Crystal record: MgBeZn2S4 (R3m)

The starting structure is that of BeZn3S4 (R3m), with 1/3 of the Zn replaced by Mg in one ordered arrangement.

Method
We optimised the atoms and lattice with plane-wave PBEsol in VASP, keeping the symmetry. We then ran the hybrid HSE06 (VASP) on the result. For comparison we relaxed it with the machine-learned potential PET-MAD-S 1.6.

Computing times, on virtual CPUs of a shared server
Method | k-points | One run
PBEsol (VASP) | 7×7×7 | 2.4 min on 1 CPU
r2SCAN (VASP) | 7×7×7 | 4.8 min on 4 CPUs
HSE06 (VASP) | 4×4×4 | 3.2 min on 16 CPUs
PET-MAD-S 1.6 | n/a | under 1 s on 1 CPU
One run is the wall time to compute the 8-atom cell from scratch, at fixed geometry with those k-points, plus any analysis of its bands, orbitals and charges, which differs between methods.

The formation energy's elemental references include the S8 molecule.

Properties
Property | Method and value
Band gap (eV) | PBEsol gives 2.65, HSE06 gives 4.00
Formation energy (eV/atom) | PBEsol gives −0.977, PET-MAD-S 1.6 gives −1.188
Volume per atom (Å³) | PBEsol gives 18.73, PET-MAD-S 1.6 gives 19.02
Bulk modulus (GPa) | PBEsol gives 75, PET-MAD-S 1.6 gives 72
Harmonic-mean electron mass (m_e) | PBEsol gives 0.220
Harmonic-mean hole mass (m_e) | PBEsol gives 0.52

In PBEsol the gap is direct; the valence edge is mainly S p; the conduction edge is mainly S s and Zn s.

Stability
At 0 K, PBEsol finds no imaginary vibration at the zone centre.

Structure
{"space_group": "R3m (No. 160, hexagonal axes)", "abc_angstrom": [3.743, 3.743, 37.049], "angles": [90, 90, 120], "sites": [["Be", "3a", 0, 0, 0.2528], ["Mg", "3a", 0, 0, 0.5035], ["S", "3a", 0, 0, 0.0596], ["S", "3a", 0, 0, 0.8103], ["S", "3a", 0, 0, 0.5696], ["S", "3a", 0, 0, 0.3088], ["Zn", "3a", 0, 0, 0.9973], ["Zn", "3a", 0, 0, 0.7481]]}